Computed properties of SrSi2 (P6/mmm)

SrSi2 was modelled from BaSi2 (P6/mmm) by replacing Ba by Sr.

The geometry is from PBEsol (VASP, 450 eV cutoff) under symmetry constraints. Values from the machine-learned potential PET-OMAD-S and r2SCAN (GPAW) follow a separate relaxation.

Computing times, on virtual CPUs of a shared server
Method | k-points | One run
PBEsol (VASP) | 10×10×7 | not given
r2SCAN (GPAW) | 10×10×7 | 86 s on 2 CPUs
PET-OMAD-S | n/a | under 1 s on 1 CPU
One run is the wall time to compute the 3-atom cell from scratch, at fixed geometry with those k-points, plus any analysis of its bands, orbitals and charges, which differs between methods.

A machine-learned potential finds that this structure, once disturbed, distorts and gains at least 36 meV per atom. The density of states is a broadened average over interpolated bands, and can be 20% or more from the value at the Fermi level itself. PBEsol: This metal's shear constants change too much with the k-mesh or smearing to give. The Fermi velocity is from interpolated bands, which at times puts it 10 to 20% too low.

The crystal is hexagonal (P6/mmm). Its primitive cell in extended XYZ format, in Å:
3
Lattice="4.0906 0 0 -2.0453 3.5426 0 0 0 4.5582" pbc="T T T"
Si 2.045 1.181 2.279
Si 0 2.362 2.279
Sr 0 0 0

Property | Method and value
Formation energy (eV/atom) | PBEsol gives −0.380, PET-OMAD-S gives −0.405, r2SCAN gives −0.354
Volume per atom (Å³) | PBEsol gives 22.02, PET-OMAD-S gives 22.09, r2SCAN gives 22.87
Bulk modulus (GPa) | PBEsol gives 57, PET-OMAD-S gives 51
Density of states at E_F (states/eV per atom) | PBEsol gives 0.54, r2SCAN gives 0.56
Highest phonon at Γ (cm⁻¹) | PBEsol gives 422, PET-OMAD-S gives 417, r2SCAN gives 412
Mean Fermi velocity (10⁵ m/s) | PBEsol gives 6.2, r2SCAN gives 6.6

It has no band gap in PBEsol, and the states at the Fermi level are mainly Si p and Si s. With 13×13×9 k-points in place of 10×10×7, PBEsol gives a density of states at E_F of 0.59 states/eV per atom.

A sample of this composition has been made, with a cell that fits I41/amd (quoted by Nentwich et al., 2020).

At 0 K, PBEsol finds it unstable, with imaginary vibration at the zone centre (down to 37i cm⁻¹).